Relaxed structures: Mg2HgS3

Films of Mg2HgS3 with (010) faces were cut to different thicknesses. Each has the bulk's composition, and bare surfaces. Indices refer to the conventional cell of the ordered crystal (Fdd2). On the cubic axes of the simpler crystal in which Mg and Hg aren't told apart, (010) is of the type {110}. The in-plane lattice was held at the bulk's, and all atoms relaxed.

Mg2HgS3 (Fdd2), relaxed in HSE06:
{"group": "Fdd2", "cell": {"a": 8.115, "b": 24.344, "c": 11.506}, "sites": [["Hg", "16b", 0.0002, 0.1688, 0.001], ["Mg", "8a", 0, 0, 0.0001], ["Mg", "8a", 0, 0, 0.5014], ["Mg", "16b", 0.0014, 0.3342, 0.002], ["S", "16b", 0, 0.2542, 0.1312], ["S", "16b", 0.0084, 0.0828, 0.6228], ["S", "16b", 0.0095, 0.4187, 0.625]]}

The (010) surface of Mg2HgS3 (Fdd2), 6.1 Å film, relaxed in HSE06:
12
Lattice="7.04 0.0065 0 -2.3691 6.6294 0 0 0 17.0811" pbc="T T F"
S 5.895 0.96 6.456
S 1.052 4.075 6.456
Mg -1.143 3.285 6.867
Hg 1.44 6.429 6.852
Mg 6.902 0.104 8.541
Mg 2.197 3.415 8.541
S 4.492 4.281 8.516
S 2.156 0.963 8.565
Hg -0.895 3.111 10.229
Mg 1.193 6.603 10.214
S 5.756 0.763 10.625
S 1.19 4.271 10.625

The (010) surface of Mg2HgS3 (Fdd2), 6.1 Å film, relaxed in PBEsol:
12
Lattice="7.0156 -0.0001 0 -2.3672 6.6042 0 0 0 17.0811" pbc="T T F"
S 5.876 0.935 6.442
S 1.059 4.059 6.442
Mg -1.133 3.266 6.885
Hg 1.427 6.403 6.916
Mg 6.86 0.11 8.541
Mg 2.168 3.412 8.541
S 4.465 4.264 8.525
S 2.141 0.962 8.556
Hg -0.898 3.101 10.166
Mg 1.191 6.568 10.196
S 5.751 0.757 10.639
S 1.185 4.237 10.639

The (010) surface of Mg2HgS3 (Fdd2), 6.1 Å film, relaxed in r2SCAN:
12
Lattice="7.0401 0.0074 0 -2.3683 6.6298 0 0 0 17.0811" pbc="T T F"
S 5.903 0.975 6.455
S 1.042 4.062 6.455
Mg -1.16 3.298 6.874
Hg 1.473 6.407 6.851
Mg 6.9 0.106 8.541
Mg 2.196 3.417 8.541
S 4.481 4.29 8.52
S 2.145 0.972 8.561
Hg -0.863 3.089 10.23
Mg 1.176 6.616 10.207
S 5.746 0.751 10.626
S 1.199 4.286 10.626

The (010) surface of Mg2HgS3 (Fdd2), 12.1 Å film, relaxed in HSE06:
24
Lattice="7.04 0.0065 0 -2.3691 6.6294 0 0 0 23.1383" pbc="T T F"
S 5.934 0.904 6.434
S 1.117 4.06 6.41
Mg -1.03 3.21 6.921
Hg 1.46 6.412 6.956
Mg 2.259 3.335 8.428
Mg 6.992 0.078 8.457
S 4.533 4.251 8.484
S 2.247 0.901 8.635
S 1.13 4.248 10.442
S 5.793 0.803 10.51
Mg 3.445 0.074 10.609
Hg 5.764 3.362 10.602
Mg 6.965 0.077 12.529
Hg 2.244 3.359 12.537
S 2.273 0.8 12.629
S 4.65 4.251 12.696
S 5.767 0.904 14.503
Mg 3.472 0.074 14.682
Mg 5.779 3.338 14.71
S 1.013 4.248 14.654
Mg 2.49 3.213 16.217
Hg -2.06 6.409 16.182
S 2.414 0.901 16.705
S 4.637 4.063 16.728

The (010) surface of Mg2HgS3 (Fdd2), 12.1 Å film, relaxed in PBEsol:
24
Lattice="7.0156 -0.0001 0 -2.3672 6.6042 0 0 0 23.1383" pbc="T T F"
S 5.912 0.883 6.427
S 1.119 4.041 6.415
Mg -1.021 3.189 6.97
Hg 1.46 6.376 7.023
Mg 2.242 3.322 8.441
Mg 6.958 0.074 8.459
S 4.509 4.232 8.519
S 2.235 0.893 8.65
S 5.769 0.806 10.504
S 1.119 4.23 10.452
Mg 3.43 0.078 10.623
Hg 5.745 3.349 10.609
Mg 6.937 0.077 12.515
Hg 2.238 3.349 12.529
S 2.261 0.806 12.634
S 4.627 4.23 12.687
S 5.743 0.893 14.488
S 1.001 4.232 14.619
Mg 3.45 0.074 14.679
Mg 5.75 3.322 14.698
Hg -2.048 6.376 16.116
Mg 2.486 3.189 16.168
S 2.404 0.883 16.711
S 4.627 4.041 16.724

The (010) surface of Mg2HgS3 (Fdd2), 12.1 Å film, relaxed in r2SCAN:
24
Lattice="7.0401 0.0074 0 -2.3683 6.6298 0 0 0 23.1383" pbc="T T F"
S 5.943 0.91 6.43
S 1.116 4.051 6.404
Mg -1.036 3.215 6.921
Hg 1.479 6.401 6.967
Mg 2.259 3.332 8.424
Mg 6.995 0.081 8.456
S 4.526 4.258 8.481
S 2.246 0.904 8.644
S 1.127 4.256 10.429
S 5.792 0.798 10.506
Mg 3.444 0.079 10.611
Hg 5.756 3.362 10.613
Mg 6.964 0.082 12.527
Hg 2.236 3.359 12.525
S 2.272 0.794 12.632
S 4.647 4.26 12.709
S 5.766 0.908 14.494
Mg 3.475 0.078 14.682
Mg 5.779 3.336 14.714
S 1.006 4.254 14.657
Mg 2.484 3.219 16.218
Hg -2.041 6.397 16.171
S 2.423 0.906 16.708
S 4.636 4.054 16.735

The (010) surface of Mg2HgS3 (Fdd2), 18.2 Å film, relaxed in HSE06:
36
Lattice="7.04 0.0065 0 -2.3691 6.6294 0 0 0 29.1955" pbc="T T F"
S 5.957 0.888 6.423
S 1.142 4.041 6.401
Mg -1.01 3.197 6.894
Hg 1.483 6.395 6.936
Mg 2.279 3.32 8.425
Mg 7.011 0.066 8.452
S 4.553 4.239 8.454
S 2.269 0.885 8.614
S 1.166 4.229 10.449
S 5.815 0.788 10.51
Hg 5.804 3.347 10.546
Mg 3.467 0.055 10.581
Mg 6.984 0.065 12.542
S 2.283 0.791 12.59
Hg 2.26 3.356 12.59
S 4.666 4.247 12.634
S 5.767 0.905 14.501
Mg 3.468 0.04 14.598
Mg 5.813 3.351 14.598
S 1.06 4.213 14.695
Hg 6.978 0.064 16.606
S 2.361 0.902 16.605
S 4.583 4.128 16.562
Mg 2.262 3.351 16.654
Mg 3.453 0.036 18.615
Hg 5.814 3.361 18.649
S 5.788 0.8 18.746
S 1.186 4.208 18.686
S 2.268 0.884 20.582
Mg 2.269 3.325 20.744
S 4.552 4.238 20.741
Mg 7.019 0.059 20.77
Mg -1.015 3.19 22.302
Hg 1.487 6.4 22.259
S 5.957 0.886 22.795
S 1.14 4.04 22.772

The (010) surface of Mg2HgS3 (Fdd2), 18.2 Å film, relaxed in PBEsol:
36
Lattice="7.0156 -0.0001 0 -2.3672 6.6042 0 0 0 29.1955" pbc="T T F"
S 5.938 0.866 6.432
S 1.147 4.021 6.42
Mg -1 3.175 6.957
Hg 1.484 6.358 7.016
Mg 6.977 0.063 8.471
Mg 2.262 3.307 8.454
S 4.529 4.22 8.502
S 2.257 0.877 8.639
S 5.793 0.79 10.522
S 1.156 4.209 10.476
Mg 3.453 0.058 10.604
Hg 5.785 3.333 10.566
Mg 6.958 0.064 12.547
S 2.272 0.8 12.601
Hg 2.253 3.348 12.6
S 4.644 4.224 12.638
S 5.747 0.891 14.507
Mg 3.453 0.039 14.598
Mg 5.791 3.331 14.598
S 1.057 4.195 14.689
Hg 6.948 0.052 16.595
S 2.338 0.894 16.594
Mg 2.245 3.335 16.648
S 4.563 4.109 16.558
Mg 3.435 0.032 18.592
Hg 5.787 3.336 18.629
S 5.767 0.793 18.719
S 1.168 4.187 18.673
S 2.26 0.881 20.557
Mg 6.989 0.057 20.742
Mg 2.252 3.317 20.725
S 4.528 4.219 20.694
Mg -1.002 3.172 22.239
Hg 1.488 6.364 22.179
S 5.941 0.866 22.776
S 1.146 4.024 22.764

The (010) surface of Mg2HgS3 (Fdd2), 18.2 Å film, relaxed in r2SCAN:
36
Lattice="7.0401 0.0074 0 -2.3683 6.6298 0 0 0 29.1955" pbc="T T F"
S 5.968 0.894 6.419
S 1.143 4.031 6.393
Mg -1.015 3.202 6.891
Hg 1.503 6.383 6.947
Mg 2.279 3.316 8.421
S 4.546 4.247 8.448
Mg 7.014 0.071 8.452
S 2.268 0.887 8.62
S 1.167 4.235 10.438
S 5.814 0.782 10.508
Hg 5.801 3.347 10.549
Mg 3.466 0.059 10.582
Mg 6.984 0.069 12.541
S 2.282 0.785 12.592
Hg 2.252 3.357 12.585
S 4.666 4.254 12.64
S 5.764 0.909 14.494
Mg 3.468 0.04 14.598
Mg 5.813 3.352 14.598
S 1.056 4.216 14.702
Hg 6.975 0.073 16.611
S 2.367 0.905 16.604
S 4.577 4.129 16.556
Mg 2.259 3.351 16.655
Mg 3.45 0.036 18.613
Hg 5.814 3.366 18.646
S 1.193 4.211 18.688
S 5.783 0.798 18.758
S 2.267 0.884 20.575
Mg 2.268 3.322 20.744
S 4.544 4.244 20.748
Mg -0.017 0.054 20.774
Hg 1.506 6.387 22.249
Mg -1.021 3.194 22.304
S 5.967 0.89 22.802
S 1.14 4.029 22.776
